Tetragonal Ti5Cu from first principles

This crystal was built from Nb5Cu (P4/mmm) by replacing Nb by Ti.

Structure relaxed by r2SCAN in a DFT program. Relaxed separately: PBEsol.

Computing times, on virtual CPUs of a shared Intel Xeon server
Method | k-points | One run
r2SCAN | 11×11×4 | 57 s on 1 CPU
PBEsol | 11×11×4 | 40 s on 1 CPU
r2SCAN+SOC | 11×11×4 | 2.2 min on 1 CPU
HSE06 | 9×9×3 | 67 s on 2 CPUs
HSE12s | 9×9×3 | 74 s on 2 CPUs
One run is the wall time to compute the 6-atom cell from scratch, at fixed geometry with those k-points, plus any analysis of its bands, orbitals and charges, which differs between methods.

The cell's proportions changed by 46% as it relaxed. The plasma energy is the unscreened one, from the bands' slopes on the Fermi surface, which was sampled on a fine grid of its own, and not on the k-mesh. It is not the plasmon's energy, which is shifted by transitions between bands. Among metals that have been measured, Drude fits to optical data mostly come within 10% of such values for simple and noble metals. They are up to about 40% lower for transition metals and their compounds, and lower still for strongly correlated ones. The mean over directions is a root mean square. The resistivity is only the part that phonons cause in a perfect, ordered crystal, by the Boltzmann equation with harmonic phonons and no thermal expansion. In tests, half of 74 compounds measured 1.1 to 2 times r2SCAN's value, or 1.2 to 2.1 times PBEsol's, in part from their defects. A quarter measured more, carbides often several times as much, and a few about a third less than was computed. With a mean free path under about 3 nm a real metal's resistivity begins to saturate. That is left out, and may be why PBEsol puts titanium's and vanadium's about 25% high. Vanadium's is 60% high in r2SCAN, which makes its coupling too strong. The mean over directions is the inverse of the mean conductivity, and is near a polycrystal's value.

The crystal is tetragonal (P4/mmm). Its primitive cell in JSON:
{"lattice_angstrom": [[2.8969, 0.0, 0.0], [0.0, 2.8969, 0.0], [0.0, 0.0, 11.6347]], "species": ["Cu", "Ti", "Ti", "Ti", "Ti", "Ti"], "fractional": [[0.5, 0.5, 0.5], [0.0, 0.0, 0.0], [0.0, 0.0, 0.35], [0.0, 0.0, 0.65], [0.5, 0.5, 0.1799], [0.5, 0.5, 0.8201]]}

Formation energy (eV/atom): r2SCAN gives −0.021, PBEsol gives −0.030
Volume per atom (Å³): r2SCAN gives 16.27, PBEsol gives 15.73
Resistivity from phonons at 300 K (mean over directions), in μΩ cm: r2SCAN gives 71.6, PBEsol gives 71.5
Drude plasma energy (mean over directions), in eV: r2SCAN gives 3.56, PBEsol gives 3.51

It has no band gap in r2SCAN, and the states at the Fermi level are mainly Ti d. It has none in HSE06 or HSE12s either.

At 0 K, r2SCAN finds no imaginary vibration in a supercell of 300 atoms.